Relaxed structures: Mg2GeSi2O8

Films of Mg2GeSi2O8 with (001) faces were cut to different thicknesses. Each has the bulk's composition, and bare surfaces. Indices refer to the conventional cell of the ordered crystal (C2/m). The in-plane lattice was held at the bulk's, and all atoms relaxed.

Mg2GeSi2O8 (C2/m), relaxed in PBEsol (Quantum ESPRESSO):
{"group": "C2/m", "cell": {"a": 12.174, "b": 2.956, "c": 9.354, "beta": 125.46}, "sites": [["Ge", "2a", 0, 0, 0], ["Mg", "4i", 0.2392, 0, 0.6418], ["O", "4i", 0.0551, 0.5, 0.909], ["O", "4i", 0.0903, 0, 0.7056], ["O", "4i", 0.1312, 0.5, 0.4542], ["O", "4i", 0.1612, 0, 0.1987], ["Si", "4i", 0.0247, 0.5, 0.7142]]}

The (001) surface of Mg2GeSi2O8 (C2/m), 7.6 Å film, relaxed in r2SCAN (VASP):
13
Lattice="2.9451 0 0 -1.4726 6.0582 0 0 0 19.9244" pbc="T T F"
O 1.473 5.389 6.516
O 0 3.152 7.227
Si 1.473 4.094 7.389
Mg 0 0.94 7.619
O 1.473 0.684 8.771
O 1.473 4.485 9.005
Ge 0 5.405 9.962
O 0 0.267 10.919
O 0 4.068 11.153
Mg 1.473 3.812 12.306
Si 0 0.659 12.536
O 1.473 1.6 12.697
O 1.473 5.422 13.409

The (001) surface of Mg2GeSi2O8 (C2/m), 7.6 Å film, relaxed in PBEsol (Quantum ESPRESSO):
13
Lattice="2.9563 0 0 -1.4782 6.0869 0 0 0 19.9244" pbc="T T F"
O 1.478 5.408 6.498
O 0 3.163 7.223
Si 1.478 4.113 7.384
Mg 0 0.929 7.615
O 1.478 0.686 8.773
O 1.478 4.499 9.01
Ge 0 5.431 9.962
O 0 0.276 10.915
O 0 4.089 11.152
Mg 1.478 3.846 12.309
Si 0 0.662 12.54
O 1.478 1.612 12.701
O 1.478 5.454 13.426

The (001) surface of Mg2GeSi2O8 (C2/m), 15.2 Å film, relaxed in r2SCAN (VASP):
26
Lattice="2.9451 0 0 -1.4726 6.0582 0 0 0 27.5421" pbc="T T F"
O 1.473 5.301 6.527
O 0 3.109 7.3
Mg 0 0.907 7.529
Si 1.473 4.049 7.461
O 1.473 0.667 8.664
O 1.473 4.475 9.078
Ge 0 5.496 9.957
O 0 0.487 10.771
O 0 4.463 11.378
Si 0 1.219 12.212
O 1.473 2.049 12.273
Mg 1.473 4.203 12.634
O 0 0.203 13.462
O 0 3.897 14.08
Mg 0 5.955 14.909
O 1.473 2.051 15.269
Si 0 2.881 15.33
O 1.473 5.695 16.164
O 0 3.613 16.771
Ge 1.473 4.662 17.585
O 0 5.683 18.464
O 1.473 3.433 18.879
Mg 0 3.193 20.013
Si 1.473 0.051 20.082
O 0 0.99 20.242
O 0 4.857 21.015

The (001) surface of Mg2GeSi2O8 (C2/m), 15.2 Å film, relaxed in PBEsol (Quantum ESPRESSO):
26
Lattice="2.9563 0 0 -1.4782 6.0869 0 0 0 27.5421" pbc="T T F"
O 1.478 5.331 6.501
O 0 3.13 7.285
Si 1.478 4.078 7.446
Mg 0 0.906 7.52
O 1.478 0.675 8.659
O 1.478 4.494 9.073
Ge 0 5.524 9.948
O 0 0.495 10.761
O 0 4.485 11.368
Si 0 1.219 12.215
O 1.478 2.057 12.271
Mg 1.478 4.226 12.624
O 0 0.2 13.469
O 0 3.919 14.073
Mg 0 5.98 14.918
O 1.478 2.062 15.271
Si 0 2.901 15.328
O 1.478 5.721 16.174
O 0 3.624 16.781
Ge 1.478 4.682 17.594
O 0 5.712 18.469
O 1.478 3.444 18.883
Mg 0 3.213 20.022
Si 1.478 0.041 20.096
O 0 0.989 20.257
O 0 4.875 21.041

The (001) surface of Mg2GeSi2O8 (C2/m), 22.9 Å film, relaxed in r2SCAN (VASP):
39
Lattice="2.9451 0 0 -1.4726 6.0582 0 0 0 35.1599" pbc="T T F"
O 1.473 5.292 6.533
O 0 3.106 7.317
Mg 0 0.902 7.527
Si 1.473 4.046 7.474
O 1.473 0.664 8.66
O 1.473 4.476 9.091
Ge 0 5.504 9.963
O 0 0.507 10.763
O 0 4.485 11.395
Si 0 1.248 12.198
O 1.473 2.077 12.264
Mg 1.473 4.219 12.654
O 0 0.231 13.445
O 0 3.912 14.108
Mg 0 5.988 14.867
O 1.473 2.087 15.317
Si 0 2.923 15.383
O 1.473 5.66 16.084
O 0 3.614 16.859
Ge 1.473 4.753 17.58
O 0 5.892 18.301
O 1.473 3.845 19.076
Si 1.473 0.524 19.777
O 0 1.36 19.843
Mg 0 3.517 20.293
O 0 5.593 21.052
O 1.473 3.216 21.715
Mg 1.473 5.286 22.506
O 0 1.37 22.896
Si 1.473 2.199 22.962
O 0 5.02 23.765
O 1.473 2.94 24.397
Ge 0 4.001 25.196
O 1.473 5.029 26.069
O 0 2.783 26.5
Mg 1.473 2.545 27.633
Si 1.473 5.46 27.686
O 1.473 0.341 27.843
O 1.473 4.213 28.627

The (001) surface of Mg2GeSi2O8 (C2/m), 22.9 Å film, relaxed in PBEsol (Quantum ESPRESSO):
39
Lattice="2.9563 0 0 -1.4782 6.0869 0 0 0 35.1599" pbc="T T F"
O 1.478 5.318 6.495
O 0 3.121 7.287
Si 1.478 4.069 7.447
Mg 0 0.897 7.506
O 1.478 0.667 8.642
O 1.478 4.49 9.073
Ge 0 5.527 9.942
O 0 0.512 10.74
O 0 4.504 11.374
Si 0 1.247 12.187
O 1.478 2.084 12.249
Mg 1.478 4.243 12.635
O 0 0.228 13.44
O 0 3.939 14.091
Mg 0 6.019 14.866
O 1.478 2.104 15.309
Si 0 2.95 15.373
O 1.478 5.684 16.081
O 0 3.626 16.863
Ge 1.478 4.775 17.58
O 0 5.924 18.297
O 1.478 3.866 19.079
Si 1.478 0.514 19.787
O 0 1.36 19.851
Mg 0 3.532 20.294
O 0 5.612 21.069
O 1.478 3.236 21.72
Mg 1.478 5.307 22.525
O 0 1.38 22.911
Si 1.478 2.217 22.973
O 0 5.047 23.786
O 1.478 2.952 24.42
Ge 0 4.023 25.218
O 1.478 5.06 26.087
O 0 2.797 26.518
Mg 1.478 2.566 27.654
Si 1.478 5.481 27.713
O 1.478 0.342 27.873
O 1.478 4.233 28.665
